Relaxed structures: HgZn2Se3

In HgZn2Se3, every Hg atom was replaced by Be, Sn or Pb. Each began in the structure of HgZn2Se3, and the atoms and the lattice relaxed within its symmetry.

PbZn2Se3 (Immm), held on the lattice of HgZn2Se3, relaxed in PBEsol (GPAW):
{"group": "Immm", "cell": {"a": 3.813, "b": 5.405, "c": 11.614}, "sites": [["Pb", "2a", 0, 0, 0], ["Se", "2d", 0, 0.5, 0], ["Se", "4j", 0, 0.5, 0.3114], ["Zn", "4i", 0, 0, 0.3359]]}
